Relaxed structures: TaSiC2

Films of TaSiC2 with (11-20) faces were cut to different thicknesses. Each has the bulk's composition, and bare surfaces. Indices refer to the conventional cell of the ordered crystal (R3m). The in-plane lattice was held at the bulk's, and all atoms relaxed.

TaSiC2 (R3m), relaxed in PBE (VASP):
{"group": "R3m", "cell": {"a": 3.212, "c": 16.7}, "sites": [["C", "3a", 0, 0, 0.116], ["C", "3a", 0, 0, 0.6331], ["Si", "3a", 0, 0, 0.9984], ["Ta", "3a", 0, 0, 0.5025]]}

The (11-20) surface of TaSiC2 (R3m), 4.8 Å film, relaxed in PBE (VASP):
12
Lattice="5.8685 0.0009 0 -1.758 5.277 0 0 0 16.2117" pbc="T T F"
C 0.97 3.293 6.415
Ta 3.002 0.01 6.637
C 4.877 0.713 6.592
Si -0.613 2.475 6.843
C 1.689 0.708 8.106
Ta 2.043 2.761 8.106
C 4.121 3.358 8.106
Si 4.004 5.26 8.106
Si -0.613 2.475 9.369
Ta 3.002 0.01 9.575
C 4.877 0.713 9.62
C 0.97 3.293 9.797

The (11-20) surface of TaSiC2 (R3m), 6.4 Å film, relaxed in PBE (VASP):
16
Lattice="5.8685 0.0009 0 -1.758 5.277 0 0 0 17.8176" pbc="T T F"
C 1.003 3.206 6.467
Ta 1.237 5.205 6.604
C 4.829 0.765 6.695
Si -0.616 2.516 6.85
C 1.74 0.675 8.035
C 4.158 3.375 8.086
Si 4.043 5.273 8.081
Ta 2.103 2.735 8.161
Ta 2.982 0.097 9.656
C 5.037 0.736 9.732
Si 4.922 2.635 9.736
C 0.861 3.314 9.782
Si -1.495 5.154 10.967
C 3.95 3.403 11.123
Ta 2.116 2.567 11.213
C 1.882 0.567 11.351

The (11-20) surface of TaSiC2 (R3m), 8.0 Å film, relaxed in PBE (VASP):
20
Lattice="5.8685 0.0009 0 -1.758 5.277 0 0 0 19.4234" pbc="T T F"
C 0.969 3.223 6.429
Ta 1.233 5.228 6.579
C 4.838 0.732 6.7
Si -0.633 2.495 6.868
C 1.777 0.67 8.056
Ta 2.087 2.726 8.074
C 4.16 3.368 8.133
Si 4.063 5.27 8.112
Ta 2.986 0.071 9.712
C 5.048 0.69 9.712
Si 4.98 2.626 9.712
C 0.932 3.286 9.712
Ta 2.087 2.726 11.35
C 4.16 3.368 11.291
Si 4.063 5.27 11.312
C 1.777 0.67 11.367
Si -0.633 2.495 12.555
C 4.838 0.732 12.723
Ta 1.233 5.228 12.844
C 0.969 3.223 12.994

The (11-20) surface of TaSiC2 (R3m), 9.6 Å film, relaxed in PBE (VASP):
24
Lattice="5.8685 0.0009 0 -1.758 5.277 0 0 0 21.0293" pbc="T T F"
C 0.956 3.228 6.409
Ta 1.223 5.232 6.567
C 4.825 0.73 6.74
Si -0.62 2.49 6.907
C 1.741 0.676 8.026
Ta 2.083 2.725 8.06
Si 4.052 5.258 8.141
C 4.161 3.362 8.163
Ta 2.99 0.047 9.615
Si -0.865 2.633 9.738
C 0.982 3.263 9.738
C 5.041 0.704 9.755
C 1.861 0.624 11.291
C 4.162 3.342 11.274
Si -1.744 5.271 11.291
Ta 2.111 2.686 11.414
C 5.04 0.723 12.866
Si 4.931 2.62 12.888
Ta 2.962 0.087 12.969
C 0.862 3.315 13.003
Si -1.499 5.128 14.122
C 3.946 3.369 14.289
Ta 2.102 2.593 14.462
C 1.835 0.59 14.62
